Orthorhombic Mg3Ag3Zn2 from first principles

The starting structure is a calculated one from the Alexandria database (agm005574132).

How was it computed?
We optimised the atoms and lattice with plane-wave r2SCAN in our DFT code, keeping the symmetry. For comparison we relaxed it with PBEsol (our DFT code) and the machine-learned potential PET-OMat-S.

Computing times, on virtual CPUs of a shared AMD EPYC server
Method | k-points | One run
r2SCAN (our DFT code) | 10×10×10 | 2.3 min on 1 CPU
r2SCAN (VASP) | 10×10×10 | not given
PBEsol (our DFT code) | 10×10×10 | 1.7 min on 1 CPU
HSE06 (our DFT code) | 10×10×10 | 2.4 min on 16 CPUs
HSEsol (our DFT code) | 10×10×10 | 95 s on 16 CPUs
PET-OMat-S | n/a | under 1 s on 1 CPU
One run is the wall time to compute the 8-atom cell from scratch, at fixed geometry with those k-points, plus any analysis of its bands, orbitals and charges, which differs between methods.

The density of states is a broadened average over interpolated bands, and can be 20% or more from the value at the Fermi level itself.

Where are the atoms?
The crystal is orthorhombic (Immm). Its primitive cell in POSCAR format:
Mg3Ag3Zn2
1.0
-3.3269 0 0
0 4.5126 0
1.6635 -2.2563 -9.1138
Mg Zn Ag
3 2 3
Direct
0 0 0
0.1271 0.6271 0.2541
0.8729 0.3729 0.7459
0.7529 0.7529 0.5059
0.2471 0.2471 0.4941
0.5 0.5 0
0.3683 0.8683 0.7367
0.6317 0.1317 0.2633

What does the calculation predict?
Formation energy (eV/atom): r2SCAN gives −0.136, PBEsol gives −0.166, PET-OMat-S gives −0.170
Volume per atom (Å³): r2SCAN gives 17.10, PBEsol gives 16.82, PET-OMat-S gives 17.70
Bulk modulus (GPa): PBEsol gives 75, PET-OMat-S gives 64
Density of states at E_F (states/eV per atom): r2SCAN gives 0.21, PBEsol gives 0.22
Highest phonon at Γ (cm⁻¹): PBEsol gives 272, PET-OMat-S gives 254

It has no band gap in r2SCAN. It has none in HSE06 or HSEsol either.

What is known of its stability?
At 0 K, PBEsol finds a vibration that is very soft or unstable.